Crystal record: BiAlGeO (P63mc)

BiAlGeO was built from LaAlGeO (P63mc) by replacing La by Bi.

The geometry is from PBEsol (our DFT code, 420 eV cutoff) under symmetry constraints. Values from the machine-learned potential MACE-MPA-0 and LDA (GPAW) follow a separate relaxation.

Computing times, on virtual CPUs of a shared AMD EPYC server
Method | k-points | One run
PBEsol (our DFT code) | 11×11×4 | 52 s on 1 CPU
LDA (GPAW) | 11×11×4 | not given
r2SCAN (VASP) | 11×11×4 | not given
mBEEF (VASP) | 11×11×4 | not given
HISS (our DFT code) | 6×6×2 | 2.5 min on 2 CPUs
HSE06 (our DFT code) | 10×10×4 | 3.3 min on 8 CPUs
MACE-MPA-0 | n/a | under 1 s on 1 CPU
One run is the wall time to compute the 8-atom cell from scratch, at fixed geometry with those k-points, plus any analysis of its bands, orbitals and charges, which differs between methods.

A machine-learned potential finds that this structure, once disturbed, distorts and gains at least 15 meV per atom. PBEsol: This metal's phonons change too much with the k-mesh or smearing to give. The density of states is a broadened average over interpolated bands, and can be 20% or more from the value at the Fermi level itself.

The crystal is hexagonal (P63mc). Its primitive cell in POSCAR format:
BiAlGeO
1.0
-2.0015 3.4667 0
-2.0015 -3.4667 0
0 0 11.1904
O Al Ge Bi
2 2 2 2
Direct
0 0 0.0726
0 0 0.5726
0 0 0.2297
0 0 0.7297
0.3333 0.6667 0.3184
0.6667 0.3333 0.8184
0.3333 0.6667 0.981
0.6667 0.3333 0.481

Property | PBEsol | MACE-MPA-0 | LDA
Formation energy (eV/atom) | −0.610 | −0.675 | −0.706
Volume per atom (Å³) | 19.41 | 20.46 | 18.95
Density of states at E_F (states/eV per atom) | 0.07 | n/a | 0.07

It has no band gap in PBEsol, and the states at the Fermi level are mainly Ge p and Bi p.

At 0 K, MACE-MPA-0 finds it unstable, with imaginary vibration at the zone centre (down to 67i cm⁻¹).